Crystal record: SmMn12C6 (R-3m)

The starting structure is that of TmCo12B6 (R-3m), with Tm replaced by Sm, Co replaced by Mn, and B replaced by C.

VASP relaxed the atoms and the lattice in PBE, with PBE PAW potentials (C, Mn_pv, Sm_3), a 520 eV cutoff, Gaussian smearing of 0.1 eV and 5×5×5 k-points along the computed cell's own vectors. The spins are collinear and spin–orbit coupling is left out, so no moment has an orbital part. An atom's moment is the part within a sphere round it, so the atoms' moments needn't add up to the cell's. In a test, such moments on V to Ni lay typically 0.2 to 0.4 μB from measured ordered moments. In a test, a search of spin orders like the one below ended with antiparallel spins for three in four known antiferromagnets, and with parallel ones for seven in eight ferromagnets.

Computing times, on virtual CPUs of a shared Intel Xeon server
Method | k-points | Work | Runs | Total CPU time
PBE (VASP) | 5×5×5 | 1 cell of 19 atoms, relaxed | 5 | 5.2 h
A total includes any relaxation, mostly from another method's geometry, and further runs for band edges, spin states, other properties or references, whose cells and meshes can differ.

The 4f electrons of Sm are frozen in the core, as in Sm³⁺, so no computed moment includes theirs. By Hund's rules the free ion has 0.71 μB, from spin and orbit together, and a crystal's field can lower that. The PBE formation energy is against the pure elements, each relaxed by the same method, and has no fitted corrections. In a test on known compounds, such values lay typically 0.05 eV per atom from measured enthalpies, and over 0.18 in one case of ten. It doesn't show whether the crystal is stable against other compounds.

The crystal is trigonal (R-3m). Its 19-atom cell in POSCAR format:
SmMn12C6
1.0
4.6432 2.6808 2.5204
-4.6432 2.6808 2.5204
0 -5.3616 2.5204
C Mn Sm
6 12 1
Direct
0.3313 0.7726 0.7726
0.7726 0.3313 0.7726
0.7726 0.7726 0.3313
0.6687 0.2274 0.2274
0.2274 0.6687 0.2274
0.2274 0.2274 0.6687
0.8664 0.5 0.1336
0.1336 0.8664 0.5
0.5 0.1336 0.8664
0.8664 0.1336 0.5
0.5 0.8664 0.1336
0.1336 0.5 0.8664
0.8101 0.5376 0.5376
0.5376 0.8101 0.5376
0.5376 0.5376 0.8101
0.1899 0.4624 0.4624
0.4624 0.1899 0.4624
0.4624 0.4624 0.1899
0 0 0

Spin moments in μB, without the 4f electrons of Sm, in the same order of atoms:
PBE: −0.07 −0.07 −0.07 −0.07 −0.07 −0.07 0.92 0.92 0.92 0.92 0.92 0.92 0.79 0.79 0.79 0.79 0.79 0.79 −0.07

Property | Method and value
Net spin moment of the 19-atom cell, without the 4f electrons of Sm | PBE gives 9.81 μB
Formation energy | PBE gives −0.069 eV/atom
Volume | PBE gives 9.91 Å³ per atom

In PBE the state given has parallel spins, and no gap or one of under 0.1 eV. Its spins started with sizes of 4 μB on Mn. The crystal was first relaxed from a start with parallel spins, and two other patterns of signs were then tried at that geometry. The first state is the one given. The nearest other had antiparallel spins that don't cancel, with a net moment of 0.30 μB for this cell, and lay 17 meV per atom of Mn above it. An order that wasn't tried may lie lower. The relaxation kept the symmetry of the atoms and their starting spins. Any distortions of under 0.02 Å were then averaged out.